Relaxed structures: CaGe2O5

In CaGe2O5, one Ca atom in 4 was replaced by Zn or Ir. All runs used one cell of 32 atoms, in which the atoms and the lattice relaxed.

Zn substituting for Ca in CaGe2O5 (C2/c), 1 in 4, relaxed in HSE06:
32
Lattice="-6.4823 0.1222 0.0528 0.5895 -4.2509 6.2417 0.4278 4.48 6.413" pbc="T T T"
O -4.699 -0.259 0.599
O -0.687 -0.559 1.58
O -3.066 -0.59 2.747
Ge -1.326 0.097 3.16
O -6.108 1.026 3.465
O -0.726 -1.558 3.985
O -4.188 2.86 4.036
Ge -1.944 -2.593 4.743
O -2.018 0.712 4.74
Ca -1.946 2.976 4.66
Ge -5.324 1.77 4.827
Zn -5.178 -1.49 4.992
O -4.577 0.379 5.603
O -3.038 -1.684 5.758
O 0.174 2.63 5.836
Ge -2.75 0.136 6.313
Ge -6.037 4.585 6.462
O -5.609 -2.272 6.875
O -0.982 -0.229 6.912
O -2.52 1.984 6.854
Ge -0.164 -1.437 7.862
O -3.487 -0.371 7.918
Ge -3.482 2.97 7.941
Ca -3.528 -2.642 8.084
Ca -0.388 1.678 8.117
O -1.311 -2.459 8.685
O -4.622 1.941 8.751
O 0.575 -0.451 9.118
Ge -4.096 0.314 9.51
O -2.264 0.939 9.868
O -4.723 1.003 11.117
O -0.724 0.633 12.079

Zn substituting for Ca in CaGe2O5 (C2/c), 1 in 4, relaxed in PBEsol:
32
Lattice="-6.4578 0.1351 0.0503 0.5981 -4.2499 6.2369 0.4202 4.5037 6.4262" pbc="T T T"
O -4.654 -0.23 0.577
O -0.684 -0.585 1.584
O -3.076 -0.589 2.788
Ge -1.319 0.106 3.16
O -6.064 1.066 3.427
O -0.683 -1.545 3.998
O -4.153 2.89 4.054
Ge -1.93 -2.583 4.745
O -2.002 0.755 4.74
Ca -1.926 3.009 4.651
Ge -5.31 1.796 4.835
Zn -5.161 -1.462 4.984
O -4.577 0.38 5.611
O -3.038 -1.678 5.77
O 0.152 2.641 5.859
Ge -2.735 0.153 6.315
Ge -6.018 4.622 6.473
O -2.49 2.014 6.848
O -5.562 -2.252 6.868
O -0.948 -0.198 6.895
Ge -0.152 -1.425 7.863
O -3.472 -0.376 7.925
Ge -3.466 3 7.945
Ca -3.523 -2.636 8.1
Ca -0.406 1.686 8.135
O -1.321 -2.45 8.676
O -4.633 1.96 8.73
O 0.552 -0.436 9.16
Ge -4.078 0.344 9.514
O -2.23 0.974 9.844
O -4.702 1.064 11.117
O -0.741 0.643 12.107

Zn substituting for Ca in CaGe2O5 (C2/c), 1 in 4, relaxed in r2SCAN:
32
Lattice="-6.4607 0.1306 0.0445 0.6011 -4.2464 6.2311 0.429 4.4931 6.4149" pbc="T T T"
O -4.667 -0.246 0.572
O -0.673 -0.565 1.584
O -3.062 -0.59 2.755
Ge -1.316 0.103 3.156
O -6.07 1.04 3.449
O -0.701 -1.549 3.99
O -4.165 2.878 4.041
Ca -1.925 2.998 4.643
Ge -1.93 -2.587 4.741
O -2.011 0.733 4.728
Ge -5.304 1.784 4.829
Zn -5.154 -1.47 4.963
O -4.566 0.386 5.608
O -3.032 -1.675 5.75
O 0.168 2.639 5.844
Ge -2.734 0.149 6.303
Ge -6.013 4.608 6.456
O -2.495 2.001 6.841
O -5.567 -2.254 6.853
O -0.957 -0.213 6.885
Ge -0.149 -1.423 7.843
O -3.459 -0.365 7.913
Ge -3.462 2.992 7.927
Ca -3.513 -2.637 8.082
Ca -0.394 1.685 8.123
O -1.297 -2.451 8.662
O -4.608 1.957 8.728
O 0.573 -0.444 9.124
Ge -4.071 0.333 9.498
O -2.232 0.961 9.849
O -4.7 1.036 11.096
O -0.72 0.648 12.09

Ir substituting for Ca in CaGe2O5 (C2/c), 1 in 4, spin-polarized, relaxed in HSE06:
32
Lattice="-6.4377 -0.1046 0.0716 0.4157 -4.4962 6.4352 0.557 4.2828 6.2768" pbc="T T T"
O -0.646 -0.657 1.63
O -3.099 -0.527 2.661
O -1.62 1.741 2.689
Ge -1.36 -0.078 3.23
O -4.248 2.438 3.742
O -0.995 -1.912 3.865
O -5.988 0.1 3.987
Ir -5.498 -1.86 4.675
Ge -2.171 -2.835 4.829
O -2.096 0.477 4.823
Ge -5.244 1.465 4.801
Ca -2.169 2.762 4.904
O -3.434 -1.797 5.534
O 0.056 2.655 5.525
O -1.433 -3.793 6.112
O -4.471 0.728 6.166
Ge -2.809 -0.138 6.4
Ge 0.408 -4.447 6.492
O -4.084 3.581 6.733
O -1.082 -0.86 6.825
O -2.207 1.55 7.123
O -5.517 -2.97 7.394
Ca -0.01 1.34 7.69
Ca -3.288 -3.083 7.892
Ge -0.225 -1.774 8.036
O -3.438 -0.831 7.97
Ge -3.352 2.56 7.965
O -4.416 1.538 8.904
O 0.546 -0.528 8.99
Ge -4.112 -0.251 9.56
O -2.346 0.209 10.114
O -4.787 0.41 11.224

Ir substituting for Ca in CaGe2O5 (C2/c), 1 in 4, spin-polarized, relaxed in PBEsol:
32
Lattice="-6.4186 -0.1119 0.0706 0.4108 -4.5222 6.448 0.5611 4.2808 6.2698" pbc="T T T"
O -0.65 -0.692 1.623
O -3.115 -0.52 2.687
O -1.625 1.748 2.7
Ge -1.356 -0.084 3.23
O -4.215 2.418 3.722
O -0.964 -1.932 3.859
O -5.938 0.047 3.974
Ir -5.477 -1.881 4.681
Ge -2.167 -2.85 4.835
O -2.094 0.497 4.829
Ge -5.226 1.448 4.792
Ca -2.175 2.772 4.917
O -3.469 -1.811 5.525
O 0.037 2.655 5.505
O -1.454 -3.811 6.155
O -4.48 0.731 6.206
Ge -2.807 -0.152 6.401
Ge 0.403 -4.471 6.508
O -4.042 3.572 6.696
O -1.062 -0.89 6.781
O -2.181 1.531 7.135
O -5.474 -3.014 7.436
Ca 0.002 1.314 7.669
Ca -3.259 -3.127 7.893
Ge -0.227 -1.795 8.039
O -3.426 -0.883 7.968
Ge -3.346 2.548 7.969
O -4.424 1.528 8.926
O 0.52 -0.525 9.007
Ge -4.096 -0.285 9.562
O -2.309 0.17 10.093
O -4.752 0.407 11.238

Ir substituting for Ca in CaGe2O5 (C2/c), 1 in 4, spin-polarized, relaxed in r2SCAN:
32
Lattice="-6.4298 -0.1072 0.0624 0.4228 -4.5061 6.4364 0.567 4.282 6.2708" pbc="T T T"
O -0.653 -0.669 1.623
O -3.105 -0.526 2.676
O -1.624 1.744 2.688
Ge -1.355 -0.078 3.225
O -4.225 2.434 3.725
O -0.981 -1.919 3.852
O -5.967 0.095 3.953
Ir -5.48 -1.863 4.673
Ge -2.159 -2.846 4.818
O -2.079 0.481 4.824
Ge -5.229 1.459 4.781
Ca -2.165 2.77 4.908
O -3.424 -1.808 5.532
O 0.06 2.655 5.514
O -1.43 -3.803 6.115
O -4.466 0.72 6.158
Ge -2.797 -0.142 6.394
Ge 0.416 -4.458 6.496
O -4.059 3.575 6.714
O -1.062 -0.863 6.816
O -2.193 1.546 7.121
O -5.495 -2.986 7.399
Ca 0.003 1.323 7.674
Ca -3.264 -3.099 7.875
Ge -0.214 -1.779 8.039
O -3.432 -0.847 7.956
Ge -3.339 2.559 7.965
O -4.41 1.527 8.891
O 0.547 -0.533 9.009
Ge -4.093 -0.263 9.548
O -2.317 0.199 10.084
O -4.751 0.404 11.22
